Relaxed structures: TiNbAlC

One point defect at a time was put into strained TiNbAlC: Al-on-C antisite; C-on-Al antisite (next to 6 Al and 6 Ti); Ti vacancy. The perfect cell has 32 atoms. Its lattice was held, and the atoms relaxed.

TiNbAlC (P-6m2), under +0.5% of biaxial strain in the (0001) plane, relaxed in PBEsol (VASP):
{"group": "P-6m2", "cell": {"a": 3.065, "c": 13.762}, "sites": [["Al", "1c", "1/3", "2/3", 0], ["Al", "1f", "2/3", "1/3", 0.5], ["C", "2g", 0, 0, 0.2556], ["Nb", "2i", "2/3", "1/3", 0.1633], ["Ti", "2h", "1/3", "2/3", 0.3371]]}

A neutral Al-on-C antisite in TiNbAlC (P-6m2), under +0.5% of biaxial strain in the (0001) plane, 32-atom cell, relaxed in PBEsol (VASP):
{"group": "P3m1", "cell": {"a": 6.13, "c": 13.762}, "sites": [["Al", "1a", 0, 0, 0.7325], ["Al", "1b", "1/3", "2/3", 0.0048], ["Al", "1c", "2/3", "1/3", 0.4888], ["Al", "3d", 0.1706, 0.3411, 0.4995], ["Al", "3d", 0.3373, 0.1687, 0.0021], ["C", "1a", 0, 0, 0.2554], ["C", "3d", 0.0009, 0.5004, 0.7482], ["C", "3d", 0.5001, 0.0001, 0.2556], ["Nb", "1c", "2/3", "1/3", 0.1649], ["Nb", "1c", "2/3", "1/3", 0.8377], ["Nb", "3d", 0.1664, 0.3328, 0.1637], ["Nb", "3d", 0.1747, 0.3495, 0.8448], ["Ti", "1b", "1/3", "2/3", 0.3357], ["Ti", "1b", "1/3", "2/3", 0.6672], ["Ti", "3d", 0.3313, 0.1657, 0.3369], ["Ti", "3d", 0.3784, 0.1892, 0.6535]]}

A neutral C-on-Al antisite (next to 6 Al and 6 Ti) in TiNbAlC (P-6m2), under +0.5% of biaxial strain in the (0001) plane, 32-atom cell, relaxed in PBEsol (VASP):
{"group": "Amm2", "cell": {"a": 13.762, "b": 6.13, "c": 10.617}, "sites": [["Al", "2a", 0, 0, 0.656], ["Al", "2b", 0.5, 0, 0.3331], ["Al", "2b", 0.5, 0, 0.8342], ["Al", "4d", 0, 0.2435, 0.9129], ["Al", "4e", 0.5, 0.2498, 0.0832], ["C", "2a", 0, 0, 0.2744], ["C", "4c", 0.2405, 0, 0.5007], ["C", "4c", 0.2408, 0, 0.0003], ["C", "8f", 0.2406, 0.2492, 0.2496], ["Nb", "4c", 0.3335, 0, 0.1669], ["Nb", "4c", 0.3342, 0, 0.6665], ["Nb", "8f", 0.3332, 0.2494, 0.4167], ["Ti", "4c", 0.1537, 0, 0.3317], ["Ti", "4c", 0.1608, 0, 0.833], ["Ti", "8f", 0.1593, 0.2495, 0.5831]]}

A neutral Ti vacancy in TiNbAlC (P-6m2), under +0.5% of biaxial strain in the (0001) plane, 32-atom cell, relaxed in PBEsol (VASP):
{"group": "P3m1", "cell": {"a": 6.13, "c": 13.762}, "sites": [["Al", "1a", 0, 0, 0.0015], ["Al", "1b", "1/3", "2/3", 0.4985], ["Al", "3d", 0.3268, 0.1634, 0.4979], ["Al", "3d", 0.5027, 0.0055, 0.0015], ["C", "1c", "2/3", "1/3", 0.2571], ["C", "1c", "2/3", "1/3", 0.7452], ["C", "3d", 0.167, 0.3341, 0.7453], ["C", "3d", 0.1717, 0.3433, 0.2516], ["Nb", "1b", "1/3", "2/3", 0.1603], ["Nb", "1b", "1/3", "2/3", 0.8386], ["Nb", "3d", 0.3286, 0.1643, 0.1673], ["Nb", "3d", 0.3334, 0.1667, 0.8374], ["Ti", "1a", 0, 0, 0.6637], ["Ti", "3d", 0.0005, 0.5002, 0.6635], ["Ti", "3d", 0.0036, 0.5018, 0.3349]]}
